Relaxed structures: KF

In KF, one F atom in 16 was replaced by O or S. All runs used one cell of 32 atoms, in which the atoms and the lattice relaxed.

KF (Pm-3m), relaxed in r2SCAN (VASP):
{"group": "Pm-3m", "cell": {"a": 3.178}, "sites": [["F", "1b", 0.5, 0.5, 0.5], ["K", "1a", 0, 0, 0]]}

KF (Pm-3m), relaxed in LDA (SIESTA):
{"group": "Pm-3m", "cell": {"a": 3.084}, "sites": [["F", "1b", 0.5, 0.5, 0.5], ["K", "1a", 0, 0, 0]]}

O substituting for F in KF (Pm-3m), 1 in 16, spin-polarized, relaxed in r2SCAN (VASP):
{"group": "Fm-3m", "cell": {"a": 12.744}, "sites": [["F", "4b", 0, 0, 0.5], ["F", "8c", 0.25, 0.25, 0.25], ["F", "24d", 0, 0.25, 0.25], ["F", "24e", 0, 0, 0.2509], ["K", "32f", 0.1247, 0.1247, 0.3753], ["K", "32f", 0.1261, 0.1261, 0.1261], ["O", "4a", 0, 0, 0]]}

O substituting for F in KF (Pm-3m), 1 in 16, spin-polarized, relaxed in PBEsol (VASP):
{"group": "Fm-3m", "cell": {"a": 12.739}, "sites": [["F", "4b", 0, 0, 0.5], ["F", "8c", 0.25, 0.25, 0.25], ["F", "24d", 0, 0.25, 0.25], ["F", "24e", 0, 0, 0.2508], ["K", "32f", 0.1248, 0.1248, 0.3752], ["K", "32f", 0.1259, 0.1259, 0.1259], ["O", "4a", 0, 0, 0]]}

O substituting for F in KF (Pm-3m), 1 in 16, spin-polarized, relaxed in LDA (SIESTA):
{"group": "Fm-3m", "cell": {"a": 12.359}, "sites": [["F", "4b", 0, 0, 0.5], ["F", "8c", 0.25, 0.25, 0.25], ["F", "24d", 0, 0.25, 0.25], ["F", "24e", 0, 0, 0.2507], ["K", "32f", 0.1248, 0.1248, 0.3752], ["K", "32f", 0.126, 0.126, 0.126], ["O", "4a", 0, 0, 0]]}

S substituting for F in KF (Pm-3m), 1 in 16, spin-polarized, relaxed in r2SCAN (VASP):
{"group": "Fm-3m", "cell": {"a": 12.977}, "sites": [["F", "4b", 0, 0, 0.5], ["F", "8c", 0.25, 0.25, 0.25], ["F", "24d", 0, 0.25, 0.25], ["F", "24e", 0, 0, 0.2594], ["K", "32f", 0.1221, 0.1221, 0.3779], ["K", "32f", 0.1332, 0.1332, 0.1332], ["S", "4a", 0, 0, 0]]}

S substituting for F in KF (Pm-3m), 1 in 16, spin-polarized, relaxed in PBEsol (VASP):
{"group": "Fm-3m", "cell": {"a": 12.967}, "sites": [["F", "4b", 0, 0, 0.5], ["F", "8c", 0.25, 0.25, 0.25], ["F", "24d", 0, 0.25, 0.25], ["F", "24e", 0, 0, 0.2597], ["K", "32f", 0.122, 0.122, 0.378], ["K", "32f", 0.1329, 0.1329, 0.1329], ["S", "4a", 0, 0, 0]]}

S substituting for F in KF (Pm-3m), 1 in 16, spin-polarized, relaxed in LDA (SIESTA):
{"group": "Fm-3m", "cell": {"a": 12.568}, "sites": [["F", "4b", 0, 0, 0.5], ["F", "8c", 0.25, 0.25, 0.25], ["F", "24d", 0, 0.25, 0.25], ["F", "24e", 0, 0, 0.2578], ["K", "32f", 0.1224, 0.1224, 0.3776], ["K", "32f", 0.1331, 0.1331, 0.1331], ["S", "4a", 0, 0, 0]]}
